Crystal record: CsRbThPbS4 (P2/m)

This crystal was derived from Rb2ThPbS4 (P2/m) by replacing 50% of the Rb by Cs in an ordered pattern.

r2SCAN: meta-GGA DFT (our DFT code), gave the structure
HSE06: hybrid DFT (VASP), at the r2SCAN geometry
PBEsol: plane-wave DFT (our DFT code), relaxed for itself
PBEsol+SOC: plane-wave DFT (VASP), at the r2SCAN geometry

Computing times, on virtual CPUs of a shared AMD EPYC server
Method | k-points | One run
r2SCAN (our DFT code) | 4×6×3 | 60 s on 1 CPU
PBEsol (our DFT code) | 4×6×3 | 30 s on 1 CPU
PBEsol+SOC (VASP) | 4×6×3 | not given
r2SCAN+SOC (our DFT code) | 4×6×3 | 46 s on 2 CPUs
MS0 (VASP) | 4×6×3 | not given
HSE06 (VASP) | 2×3×2 | not given
DD-r2SCANH (VASP) | 2×3×2 | not given
One run is the wall time to compute the 8-atom cell from scratch, at fixed geometry with those k-points, plus any analysis of its bands, orbitals and charges, which differs between methods. One run of DD-r2SCANH (VASP) leaves out the run for its permittivity.

The formation energy's elemental references include the S8 molecule.

The crystal is monoclinic (P2/m). Its primitive cell in extended XYZ format, in Å:
8
Lattice="7.4993 0 0.0342 0 4.2785 0 -2.4057 0 7.7995" pbc="T T T"
S 0.244 0 5.451
S 4.85 0 2.383
S 1.428 2.139 2.419
S 3.665 2.139 5.415
Cs 0 0 0
Rb 3.75 2.139 0.017
Pb -1.203 2.139 3.9
Th 2.547 0 3.917

Cs has 6 S at 3.53 to 3.54 Å; Rb has 6 S at 3.34 to 3.37 Å; Th has 6 S at 2.77 to 2.84 Å.

At 0 K, r2SCAN finds no imaginary vibration at the zone centre. Its r2SCAN energy of mixing from Rb2ThPbS4 and Cs2ThPbS4 in the P2/m structure is −5 meV/atom.

Property | Method and value
Band gap (eV) | r2SCAN gives 2.26, HSE06 gives 2.63, PBEsol gives 1.79, PBEsol+SOC gives 1.85
Formation energy (eV/atom) | r2SCAN gives −1.664, PBEsol gives −1.434
Volume per atom (Å³) | r2SCAN gives 31.33, PBEsol gives 30.14
Mean static permittivity | r2SCAN gives 19.0, PBEsol gives 17.4
Bulk modulus (GPa) | PBEsol gives 40
Harmonic-mean electron mass (m_e) | r2SCAN gives 0.758, PBEsol gives 0.714

In r2SCAN the gap is indirect; the valence edge is mainly S p; the conduction edge is mainly Th d.